Relaxed structures: HfO2

In HfO2, a fraction x of the Hf atoms was replaced by Ti. Every composition used one cell of 12 atoms with 4 of these sites, and the atoms and the lattice relaxed.

HfTi3O8 (I-42m), unstable to distortion according to a learned potential, relaxed in PBEsol (GPAW):
{"group": "I-42m", "cell": {"a": 4.843, "c": 10.306}, "sites": [["Hf", "2b", 0, 0, 0.5], ["O", "8i", 0.2184, 0.2184, 0.333], ["O", "8i", 0.2301, 0.2301, 0.091], ["Ti", "2a", 0, 0, 0], ["Ti", "4d", 0, 0.5, 0.25]]}
